Relaxed structures: Cu2CdGeSSe3

Hydrostatic pressure was applied to Cu2CdGeSSe3. The atoms and the lattice relaxed at each pressure.

Cu2CdGeSSe3 (Cm), relaxed in BEEF-vdW (VASP):
{"group": "Cm", "cell": {"a": 8.211, "b": 8.239, "c": 6.901, "beta": 125.97}, "sites": [["Cd", "2a", 0.0104, 0.5, 0.5199], ["Cu", "4b", 0.0015, 0.2345, 0.9994], ["Ge", "2a", 0.0005, 0, 0.517], ["S", "2a", 0.4054, 0.5, 0.7733], ["Se", "2a", 0.3693, 0, 0.7905], ["Se", "4b", 0.3703, 0.2687, 0.243]]}

Cu2CdGeSSe3 (Cm), relaxed in LDA (SIESTA):
{"group": "Cm", "cell": {"a": 7.977, "b": 8.008, "c": 6.703, "beta": 125.94}, "sites": [["Cd", "2a", 0.0162, 0.5, 0.5248], ["Cu", "4b", 0.4992, 0.2662, 0.997], ["Ge", "2a", 0.4993, 0.5, 0.5154], ["S", "2a", 0.405, 0.5, 0.7796], ["Se", "2a", 0.3751, 0, 0.7936], ["Se", "4b", 0.3677, 0.2635, 0.2391]]}

Cu2CdGeSSe3 (Cm), at 1 GPa, relaxed in r2SCAN (our DFT code):
{"group": "Cm", "cell": {"a": 8.018, "b": 8.04, "c": 6.725, "beta": 126.1}, "sites": [["Cd", "2a", 0.0129, 0.5, 0.5215], ["Cu", "4b", 0.0004, 0.2356, 0.9994], ["Ge", "2a", 0.0006, 0, 0.5161], ["S", "2a", 0.4069, 0.5, 0.7755], ["Se", "2a", 0.3697, 0, 0.7899], ["Se", "4b", 0.3691, 0.2683, 0.2419]]}

Cu2CdGeSSe3 (Cm), at 1 GPa, relaxed in PBEsol (our DFT code):
{"group": "Cm", "cell": {"a": 7.959, "b": 7.978, "c": 6.685, "beta": 126.04}, "sites": [["Cd", "2a", 0.0124, 0.5, 0.5218], ["Cu", "4b", 0.001, 0.2356, 0.9993], ["Ge", "2a", 0, 0, 0.516], ["S", "2a", 0.4056, 0.5, 0.7784], ["Se", "2a", 0.3732, 0, 0.7939], ["Se", "4b", 0.368, 0.2661, 0.2384]]}

Cu2CdGeSSe3 (Cm), at 1 GPa, relaxed in HSE06 (our DFT code):
{"group": "Cm", "cell": {"a": 8.036, "b": 8.075, "c": 6.759, "beta": 125.99}, "sites": [["Cd", "2a", 0.0117, 0.5, 0.5205], ["Cu", "4b", 0.0008, 0.236, 0.9999], ["Ge", "2a", 0.0008, 0, 0.516], ["S", "2a", 0.405, 0.5, 0.7694], ["Se", "2a", 0.3663, 0, 0.7858], ["Se", "4b", 0.3719, 0.2696, 0.2471]]}

Cu2CdGeSSe3 (Cm), at 1 GPa, relaxed in LDA (SIESTA):
{"group": "Cm", "cell": {"a": 7.946, "b": 7.98, "c": 6.669, "beta": 125.99}, "sites": [["Cd", "2a", 0.0162, 0.5, 0.5253], ["Cu", "4b", 0.4994, 0.2659, 0.997], ["Ge", "2a", 0.499, 0.5, 0.5152], ["S", "2a", 0.4048, 0.5, 0.7794], ["Se", "2a", 0.375, 0, 0.794], ["Se", "4b", 0.3677, 0.2633, 0.2389]]}

Cu2CdGeSSe3 (Cm), at 2 GPa, relaxed in r2SCAN (our DFT code):
{"group": "Cm", "cell": {"a": 7.986, "b": 8.009, "c": 6.691, "beta": 126.15}, "sites": [["Cd", "2a", 0.0128, 0.5, 0.5219], ["Cu", "4b", 0.0005, 0.2357, 0.9993], ["Ge", "2a", 0.0005, 0, 0.516], ["S", "2a", 0.4068, 0.5, 0.7756], ["Se", "2a", 0.37, 0, 0.7905], ["Se", "4b", 0.369, 0.2681, 0.2415]]}

Cu2CdGeSSe3 (Cm), at 2 GPa, relaxed in PBEsol (our DFT code):
{"group": "Cm", "cell": {"a": 7.927, "b": 7.948, "c": 6.652, "beta": 126.08}, "sites": [["Cd", "2a", 0.012, 0.5, 0.5222], ["Cu", "4b", 0.0013, 0.2356, 0.9992], ["Ge", "2a", 0.4998, 0.5, 0.5158], ["S", "2a", 0.4052, 0.5, 0.7782], ["Se", "2a", 0.3732, 0, 0.7946], ["Se", "4b", 0.3682, 0.266, 0.2382]]}

Cu2CdGeSSe3 (Cm), at 2 GPa, relaxed in HSE06 (our DFT code):
{"group": "Cm", "cell": {"a": 8.002, "b": 8.043, "c": 6.723, "beta": 126.05}, "sites": [["Cd", "2a", 0.0116, 0.5, 0.5208], ["Cu", "4b", 0.001, 0.236, 0.9998], ["Ge", "2a", 0.0006, 0, 0.5158], ["S", "2a", 0.4048, 0.5, 0.7698], ["Se", "2a", 0.3668, 0, 0.7868], ["Se", "4b", 0.3718, 0.2694, 0.2464]]}

Cu2CdGeSSe3 (Cm), at 2 GPa, relaxed in LDA (SIESTA):
{"group": "Cm", "cell": {"a": 7.917, "b": 7.953, "c": 6.637, "beta": 126.04}, "sites": [["Cd", "2a", 0.0157, 0.5, 0.5259], ["Cu", "4b", 0.4996, 0.2662, 0.9966], ["Ge", "2a", 0.4988, 0.5, 0.5149], ["S", "2a", 0.4045, 0.5, 0.7792], ["Se", "2a", 0.3749, 0, 0.7949], ["Se", "4b", 0.3681, 0.2633, 0.2388]]}

Cu2CdGeSSe3 (Cm), at 3 GPa, relaxed in r2SCAN (our DFT code):
{"group": "Cm", "cell": {"a": 7.956, "b": 7.98, "c": 6.66, "beta": 126.2}, "sites": [["Cd", "2a", 0.0127, 0.5, 0.5222], ["Cu", "4b", 0.0006, 0.2357, 0.9992], ["Ge", "2a", 0.0003, 0, 0.5158], ["S", "2a", 0.4066, 0.5, 0.7756], ["Se", "2a", 0.3702, 0, 0.7912], ["Se", "4b", 0.369, 0.2679, 0.2412]]}

Cu2CdGeSSe3 (Cm), at 3 GPa, relaxed in PBEsol (our DFT code):
{"group": "Cm", "cell": {"a": 7.896, "b": 7.92, "c": 6.622, "beta": 126.13}, "sites": [["Cd", "2a", 0.0114, 0.5, 0.5225], ["Cu", "4b", 0.0018, 0.2355, 0.9991], ["Ge", "2a", 0.4994, 0.5, 0.5156], ["S", "2a", 0.4046, 0.5, 0.7779], ["Se", "2a", 0.3732, 0, 0.7954], ["Se", "4b", 0.3685, 0.2659, 0.238]]}

Cu2CdGeSSe3 (Cm), at 3 GPa, relaxed in HSE06 (our DFT code):
{"group": "Cm", "cell": {"a": 7.97, "b": 8.012, "c": 6.689, "beta": 126.11}, "sites": [["Cd", "2a", 0.0114, 0.5, 0.5212], ["Cu", "4b", 0.0011, 0.2359, 0.9997], ["Ge", "2a", 0.0004, 0, 0.5156], ["S", "2a", 0.4046, 0.5, 0.7701], ["Se", "2a", 0.3672, 0, 0.7877], ["Se", "4b", 0.3717, 0.2691, 0.2458]]}

Cu2CdGeSSe3 (Cm), at 3 GPa, relaxed in LDA (SIESTA):
{"group": "Cm", "cell": {"a": 7.889, "b": 7.929, "c": 6.608, "beta": 126.1}, "sites": [["Cd", "2a", 0.0148, 0.5, 0.5262], ["Cu", "4b", 0.0002, 0.2337, 0.9964], ["Ge", "2a", 0.4983, 0.5, 0.5148], ["S", "2a", 0.4038, 0.5, 0.7787], ["Se", "2a", 0.3747, 0, 0.7958], ["Se", "4b", 0.3686, 0.2632, 0.2387]]}

Cu2CdGeSSe3 (Cm), at 4 GPa, relaxed in r2SCAN (our DFT code):
{"group": "Cm", "cell": {"a": 7.928, "b": 7.953, "c": 6.631, "beta": 126.25}, "sites": [["Cd", "2a", 0.0124, 0.5, 0.5225], ["Cu", "4b", 0.0009, 0.2356, 0.9991], ["Ge", "2a", 0.0001, 0, 0.5156], ["S", "2a", 0.4063, 0.5, 0.7756], ["Se", "2a", 0.3704, 0, 0.7919], ["Se", "4b", 0.3691, 0.2678, 0.2409]]}

Cu2CdGeSSe3 (Cm), at 4 GPa, relaxed in PBEsol (our DFT code):
{"group": "Cm", "cell": {"a": 7.868, "b": 7.895, "c": 6.594, "beta": 126.18}, "sites": [["Cd", "2a", 0.0105, 0.5, 0.5228], ["Cu", "4b", 0.0024, 0.2354, 0.9989], ["Ge", "2a", 0.499, 0.5, 0.5154], ["S", "2a", 0.4038, 0.5, 0.7774], ["Se", "2a", 0.3731, 0, 0.7964], ["Se", "4b", 0.3691, 0.2657, 0.2379]]}

Cu2CdGeSSe3 (Cm), at 4 GPa, relaxed in BEEF-vdW (VASP):
{"group": "Cm", "cell": {"a": 8.057, "b": 8.09, "c": 6.74, "beta": 126.26}, "sites": [["Cd", "2a", 0.0084, 0.5, 0.5213], ["Cu", "4b", 0.003, 0.2343, 0.9991], ["Ge", "2a", 0.4997, 0.5, 0.5164], ["S", "2a", 0.4033, 0.5, 0.7726], ["Se", "2a", 0.3703, 0, 0.7948], ["Se", "4b", 0.3708, 0.268, 0.2412]]}

Cu2CdGeSSe3 (Cm), at 4 GPa, relaxed in HSE06 (our DFT code):
{"group": "Cm", "cell": {"a": 7.941, "b": 7.984, "c": 6.657, "beta": 126.16}, "sites": [["Cd", "2a", 0.0112, 0.5, 0.5215], ["Cu", "4b", 0.0013, 0.2359, 0.9995], ["Ge", "2a", 0.0003, 0, 0.5155], ["S", "2a", 0.4044, 0.5, 0.7703], ["Se", "2a", 0.3676, 0, 0.7887], ["Se", "4b", 0.3716, 0.2689, 0.2453]]}

Cu2CdGeSSe3 (Cm), at 4 GPa, relaxed in LDA (SIESTA):
{"group": "Cm", "cell": {"a": 7.862, "b": 7.907, "c": 6.58, "beta": 126.18}, "sites": [["Cd", "2a", 0.0129, 0.5, 0.5266], ["Cu", "4b", 0.0015, 0.2335, 0.9961], ["Ge", "2a", 0.4973, 0.5, 0.5145], ["S", "2a", 0.4024, 0.5, 0.7779], ["Se", "2a", 0.3741, 0, 0.7973], ["Se", "4b", 0.3697, 0.2631, 0.2385]]}
